Relaxed structures: BiSbSe2Te

One point defect at a time was put into a sheet of BiSbSe2Te: Bi-on-Sb antisite; Se-on-Te antisite (next to 2 Bi and 4 Sb); Bi-on-Te antisite (next to 4 Bi and 2 Sb). The perfect cell has 20 atoms. Its lattice was held, and the atoms relaxed.

A neutral Bi-on-Sb antisite in a sheet of BiSbSe2Te, 20-atom cell, relaxed in LDA (VASP):
20
Lattice="-7.1281 4.1068 0 0 -8.2136 0 0 0 20.1974" pbc="T T F"
Se -2.473 -4.107 6.49
Se -5.892 -2.128 6.507
Se -2.39 0 6.464
Se -5.892 2.128 6.507
Bi -1.192 -6.172 7.986
Sb -4.766 -4.107 8.02
Bi -1.192 -2.042 7.986
Bi -4.743 0 8.08
Te -3.551 -6.137 10.12
Te -7.126 -4.107 10.096
Te -0.024 -4.107 10.124
Te -3.551 -2.077 10.12
Sb -2.393 0 12.11
Sb -2.378 -4.107 12.231
Bi -5.93 -2.048 12.194
Bi -5.93 2.048 12.194
Se -1.271 -6.162 13.668
Se -4.663 -4.107 13.72
Se -1.271 -2.051 13.668
Se -4.653 0 13.69

A neutral Se-on-Te antisite (next to 2 Bi and 4 Sb) in a sheet of BiSbSe2Te, 20-atom cell, relaxed in LDA (VASP):
20
Lattice="-7.1281 4.1068 0 0 -8.2136 0 0 0 20.1974" pbc="T T F"
Se -2.485 -4.117 6.525
Se -2.485 0.011 6.525
Se -5.84 2.053 6.57
Se -5.863 -2.053 6.686
Bi -1.198 -2.053 7.991
Bi -1.253 -6.16 8.08
Sb -4.726 -4.144 8.133
Sb -4.726 0.037 8.133
Te 0 -4.107 10.099
Te -3.564 -2.053 10.099
Te 0 0 10.099
Se -3.564 2.053 10.099
Sb -2.402 -4.144 12.064
Sb -2.402 0.037 12.064
Bi -5.875 2.053 12.117
Bi -5.93 -2.053 12.206
Se -1.265 -2.053 13.511
Se -1.288 -6.16 13.627
Se -4.643 -4.117 13.672
Se -4.643 0.011 13.672

A neutral Bi-on-Te antisite (next to 4 Bi and 2 Sb) in a sheet of BiSbSe2Te, 20-atom cell, spin-polarized, relaxed in LDA (VASP):
20
Lattice="-7.1281 4.1068 0 0 -8.2136 0 0 0 20.1974" pbc="T T F"
Se -2.602 -4.106 6.502
Se -5.861 -2.037 6.534
Se -2.485 0.001 6.51
Se -5.861 2.039 6.534
Bi -1.191 -6.165 8.003
Sb -4.792 -4.106 8.033
Bi -1.191 -2.047 8.003
Sb -4.747 0.001 8.071
Te -0.008 -4.106 10.103
Te -3.569 -2.051 10.105
Bi -0.022 0.001 10.104
Te -3.569 2.053 10.105
Sb -2.399 -4.106 12.136
Bi -5.953 -2.061 12.194
Sb -2.356 0.001 12.206
Bi -5.953 2.063 12.194
Se -1.28 -6.141 13.68
Se -4.66 -4.106 13.695
Se -1.28 -2.07 13.68
Se -4.559 0.001 13.712
